Mo3P (Pm-3n)

This crystal was modelled from V3P (Pm-3n) by replacing V by Mo.

How was it computed?
Structure relaxed by r2SCAN in our DFT code. Relaxed separately: the hybrid HSE06 (our DFT code) and PBEsol (our DFT code).

Computing times, on virtual CPUs of a shared AMD EPYC server
Method | k-points | One run
r2SCAN (our DFT code) | 8×8×8 | 24 s on 1 CPU
PBEsol (our DFT code) | 8×8×8 | 18 s on 1 CPU
r2SCAN+SOC (our DFT code) | 8×8×8 | 63 s on 2 CPUs
TM (VASP) | 8×8×8 | not given
HSE06 (our DFT code) | 7×7×7 | 24 s on 6 CPUs
PBEsol+DMFT (w2dynamics) | 12×12×12 | not given
One run is the wall time to compute the 8-atom cell from scratch, at fixed geometry with those k-points, plus any analysis of its bands, orbitals and charges, which differs between methods. DMFT's k-points and times are for primitive cells, which can have fewer atoms, and one run covers its bands and all the iterations of its loop.

The formation energy's elemental references include orthorhombic P. The resistivity is only the part that phonons cause in a perfect, ordered crystal, by the Boltzmann equation with harmonic phonons and no thermal expansion. In tests, half of 74 compounds measured 1.1 to 2 times r2SCAN's value, or 1.2 to 2.1 times PBEsol's, in part from their defects. A quarter measured more, carbides often several times as much, and a few about a third less than was computed. HSE06 tends to make a metal's bands too wide and its moments too large, so a GGA is often nearer to measurement.

Where are the atoms?
The crystal is cubic (Pm-3n). Its primitive cell in POSCAR format:
Mo3P
1.0
4.8503 0 0
0 4.8503 0
0 0 4.8503
P Mo
2 6
Direct
0 0 0
0.5 0.5 0.5
0.25 0 0.5
0.75 0 0.5
0.5 0.75 0
0.5 0.25 0
0 0.5 0.75
0 0.5 0.25

What does the calculation predict?
Property | r2SCAN | HSE06 | PBEsol
Formation energy (eV/atom) | −0.169 | −0.175 | −0.237
Volume per atom (Å³) | 14.26 | 14.00 | 14.04
Resistivity from phonons at 300 K (mean over directions), in μΩ cm | 21.8 | n/a | 22.4
Bulk modulus (GPa) | n/a | 282 | 271

It has no band gap in r2SCAN, and the states at the Fermi level are mainly Mo d. It has none in HSE06 either. Dynamical mean-field theory (PBEsol+DMFT in w2dynamics; U = 3.2 eV and J = 0.53 eV on Mo d; a static U of 2 eV on P p) describes the paramagnet at 600 K. Such results depend on U and J, and some true Mott insulators stay metals. The paramagnet is a Fermi liquid. It has a mass enhancement of 1.1 and no large unscreened d moment.

What has been measured?
A sample of this composition has been made, with a cell that fits I-42m (Shang et al., 2019).

What is known of its stability?
At 0 K, r2SCAN finds no imaginary vibration in a supercell of 216 atoms.